Relaxed structures: LiBeSb

In LiBeSb, every Be atom was replaced by Mg, Zn or Cd. Each began in the structure of LiBeSb, and the atoms and the lattice relaxed within its symmetry.

LiBeSb (P63mc), relaxed in r2SCAN (VASP):
{"group": "P6_3mc", "cell": {"a": 4.17, "c": 6.779}, "sites": [["Be", "2b", "1/3", "2/3", 0.1553], ["Li", "2a", 0, 0, 0.0007], ["Sb", "2b", "1/3", "2/3", 0.7711]]}

LiBeSb (P63mc), relaxed in WC (GPAW):
{"group": "P6_3mc", "cell": {"a": 4.149, "c": 6.716}, "sites": [["Be", "2b", "1/3", "2/3", 0.1535], ["Li", "2a", 0, 0, 0.0043], ["Sb", "2b", "1/3", "2/3", 0.7693]]}

LiMgSb (P63mc), relaxed in PBEsol (VASP):
{"group": "P6_3mc", "cell": {"a": 4.649, "c": 7.602}, "sites": [["Li", "2a", 0, 0, 0.4369], ["Mg", "2b", "1/3", "2/3", 0.1837], ["Sb", "2b", "1/3", "2/3", 0.8064]]}

LiMgSb (P63mc), relaxed in WC (GPAW):
{"group": "P6_3mc", "cell": {"a": 4.655, "c": 7.575}, "sites": [["Li", "2a", 0, 0, 0.4397], ["Mg", "2b", "1/3", "2/3", 0.1831], ["Sb", "2b", "1/3", "2/3", 0.8041]]}

LiZnSb (P63mc), relaxed in r2SCAN (VASP):
{"group": "P6_3mc", "cell": {"a": 4.417, "c": 7.169}, "sites": [["Li", "2a", 0, 0, 0.4938], ["Sb", "2b", "1/3", "2/3", 0.7753], ["Zn", "2b", "1/3", "2/3", 0.1579]]}

LiZnSb (P63mc), relaxed in WC (GPAW):
{"group": "P6_3mc", "cell": {"a": 4.399, "c": 7.107}, "sites": [["Li", "2a", 0, 0, 0.4936], ["Sb", "2b", "1/3", "2/3", 0.7749], ["Zn", "2b", "1/3", "2/3", 0.1585]]}

LiCdSb (P63mc), relaxed in PBEsol (VASP):
{"group": "P6_3mc", "cell": {"a": 4.646, "c": 7.569}, "sites": [["Cd", "2b", "1/3", "2/3", 0.1726], ["Li", "2a", 0, 0, 0.4598], ["Sb", "2b", "1/3", "2/3", 0.7946]]}

LiCdSb (P63mc), relaxed in WC (GPAW):
{"group": "P6_3mc", "cell": {"a": 4.643, "c": 7.544}, "sites": [["Cd", "2b", "1/3", "2/3", 0.1711], ["Li", "2a", 0, 0, 0.4641], ["Sb", "2b", "1/3", "2/3", 0.7918]]}
